Relaxed structures: Co4Pd

A uniaxial stress strained Co4Pd along [100]. Positive strain is tensile. Indices refer to the conventional cell of the ordered crystal (Cmcm). On the hexagonal axes of the simpler crystal in which Co and Pd aren't told apart, [100] is of the type <11-20>. The atoms and the rest of the lattice relaxed, so that the only stress is the imposed one.

Co4Pd (Cmcm), -3% uniaxial strain along [100], spin-polarized, relaxed in PBE (Quantum ESPRESSO):
{"group": "Cmcm", "cell": {"a": 12.735, "b": 4.464, "c": 4.141}, "sites": [["Co", "8g", 0.1109, 0.1622, 0.25], ["Co", "8g", 0.2027, 0.3343, 0.75], ["Pd", "4c", 0, 0.3168, 0.75]]}

Co4Pd (Cmcm), -1.5% uniaxial strain along [100], spin-polarized, relaxed in PBE (Quantum ESPRESSO):
{"group": "Cmcm", "cell": {"a": 12.932, "b": 4.436, "c": 4.128}, "sites": [["Co", "8g", 0.1121, 0.1642, 0.25], ["Co", "8g", 0.2024, 0.333, 0.75], ["Pd", "4c", 0, 0.3135, 0.75]]}

Co4Pd (Cmcm), +1.5% uniaxial strain along [100], spin-polarized, relaxed in PBE (Quantum ESPRESSO):
{"group": "Cmcm", "cell": {"a": 13.326, "b": 4.382, "c": 4.098}, "sites": [["Co", "8g", 0.1144, 0.1681, 0.25], ["Co", "8g", 0.2023, 0.3304, 0.75], ["Pd", "4c", 0, 0.3065, 0.75]]}

Co4Pd (Cmcm), +3% uniaxial strain along [100], spin-polarized, relaxed in PBE (Quantum ESPRESSO):
{"group": "Cmcm", "cell": {"a": 13.523, "b": 4.355, "c": 4.083}, "sites": [["Co", "8g", 0.1154, 0.1702, 0.25], ["Co", "8g", 0.2023, 0.329, 0.75], ["Pd", "4c", 0, 0.3028, 0.75]]}

Co4Pd (Cmcm), +3% uniaxial strain along [100], other dimensions held, spin-polarized, relaxed in PBE (Quantum ESPRESSO):
{"group": "Cmcm", "cell": {"a": 13.523, "b": 4.41, "c": 4.113}, "sites": [["Co", "8g", 0.1153, 0.1684, 0.25], ["Co", "8g", 0.2023, 0.33, 0.75], ["Pd", "4c", 0, 0.3043, 0.75]]}
